Orthorhombic LaYRu2Ge2Si4 from first principles

This crystal was modelled from LaRuGeSi2 (I4mm) by replacing 50% of the La by Y in an ordered pattern.

How was it computed?
Our DFT code relaxed the cell in r2SCAN, with our DFT code's soft PAW datasets, plane waves to 500 eV, Gaussian smearing of 0.1 eV. A copy was also relaxed with the hybrid HSE06 (our DFT code) and PBEsol (our DFT code).

Computing times, on virtual CPUs of a shared AMD EPYC server
Method | k-points | One run
r2SCAN (our DFT code) | 7×7×6 | 1.8 min on 1 CPU
PBEsol (our DFT code) | 7×7×6 | 75 s on 1 CPU
MN15-L (VASP) | 7×7×6 | not given
r2SCAN+SOC (our DFT code) | 7×7×6 | 2.5 min on 2 CPUs
HISS (our DFT code) | 7×7×6 | 1.9 min on 8 CPUs
HSE06 (our DFT code) | 7×7×6 | 1.7 min on 8 CPUs
One run is the wall time to compute the 10-atom cell from scratch, at fixed geometry with those k-points, plus any analysis of its bands, orbitals and charges, which differs between methods.

HSE06 tends to make a metal's bands too wide and its moments too large, so a GGA is often nearer to measurement. The density of states is a broadened average over interpolated bands, and can be 20% or more from the value at the Fermi level itself. The k-mesh alone can make changes of about 3% in the density of states, so its trend here is hardly resolved.

Where are the atoms?
The crystal is orthorhombic (Amm2). Its primitive cell in POSCAR format:
LaYRu2Ge2Si4
1.0
-2.1157 -2.1157 -5.0537
2.1157 2.1157 -5.0537
4.2429 -4.2429 0
Si Ge Ru Y La
4 2 2 1 1
Direct
0.5066 0.0161 0.7542
0.0161 0.5066 0.2458
0.0161 0.5066 0.7542
0.5066 0.0161 0.2458
0.4252 0.4252 0
0.9226 0.9226 0.5
0.1611 0.1611 0.5
0.6638 0.6638 0
0.9951 0.9951 0
0.501 0.501 0.5

What does the calculation predict?
Formation energy (eV/atom): r2SCAN gives −0.686, HSE06 gives −0.755, PBEsol gives −0.719
Volume per atom (Å³): r2SCAN gives 18.15, HSE06 gives 17.94, PBEsol gives 17.78
Bulk modulus (GPa): HSE06 gives 125, PBEsol gives 123
Density of states within 0.4 eV of E_F (states/eV per atom): r2SCAN gives 0.35, HSE06 gives 0.30, PBEsol gives 0.36

It has no band gap in r2SCAN. It has none in HISS or HSE06 either.

What is known of its stability?
At 0 K, r2SCAN finds no imaginary vibration at the zone centre. Its r2SCAN energy of mixing from LaRuGeSi2 and YRuGeSi2 in the I4mm structure is +4 meV/atom.